Crystal record: Rb5AgP2 (R-3m)

Rb5AgP2 was modelled from Rb5AgSb2 (R-3m) by replacing Sb by P.

How was it computed?
The geometry is from HSE06 (VASP, 450 eV cutoff) under symmetry constraints. Values from r2SCAN (VASP) and the machine-learned potential SevenNet-0+D3(BJ) follow a separate relaxation.

Computing times, on virtual CPUs of a shared Intel Xeon server
Method | k-points | One run
HSE06 (VASP) | 2×2×2 | 5.6 min on 1 CPU
r2SCAN (VASP) | 5×5×5 | 4.2 min on 1 CPU
SCAN+rVV10 (VASP) | 5×5×5 | 3 min on 2 CPUs
mBJ (VASP) | 5×5×5 | 4.2 min on 1 CPU
Hartree-Fock (VASP) | 3×3×3 | 3.7 min on 8 CPUs
SevenNet-0+D3(BJ) | n/a | under 1 s on 1 CPU
One run is the wall time to compute the 8-atom cell from scratch, at fixed geometry with those k-points, plus any analysis of its bands, orbitals and charges, which differs between methods. Semilocal runs correct the energies, forces and stresses of HSE06 (VASP) for a coarse k-mesh, and a single run's time leaves them out.

The formation energy's elemental references include orthorhombic P. The HSE06 k-mesh is coarse, which can put its gap about 0.1 eV off.

Where are the atoms?
The crystal is trigonal (R-3m). Its primitive cell in POSCAR format:
Rb5AgP2
1.0
5.8971 0 0
-2.9485 -5.107 0
0 3.4047 -9.2174
Rb Ag P
5 1 2
Direct
0 0 0
0.8687 0.7373 0.606
0.1313 0.2627 0.394
0.717 0.434 0.151
0.283 0.566 0.849
0.5 0 0.5
0.5884 0.1768 0.7651
0.4116 0.8232 0.2349

What does the calculation predict?
Property | Method and value
Band gap (eV) | HSE06 gives 1.33, r2SCAN gives 1.14
Formation energy (eV/atom) | HSE06 gives −0.238, r2SCAN gives −0.346, SevenNet-0+D3(BJ) gives −0.243
Volume per atom (Å³) | HSE06 gives 34.70, r2SCAN gives 34.26, SevenNet-0+D3(BJ) gives 33.42
Bulk modulus (GPa) | HSE06 gives 18, r2SCAN gives 19, SevenNet-0+D3(BJ) gives 17
Harmonic-mean electron mass (m_e) | r2SCAN gives 0.237
Harmonic-mean hole mass (m_e) | r2SCAN gives 1.26

In HSE06 the gap is indirect; the valence edge is mainly P p; the conduction edge is mainly Rb s, P s and Ag d. Hartree-Fock typically makes a semiconductor's gap 5.9 eV too wide. Hartree-Fock in the program VASP disagrees on the band gap, giving 6.45 eV. mBJ in the program VASP disagrees on the band gap, giving 1.86 eV.

What is known of its stability?
At 0 K, PBEsol in the program VASP finds no imaginary vibration at the zone centre.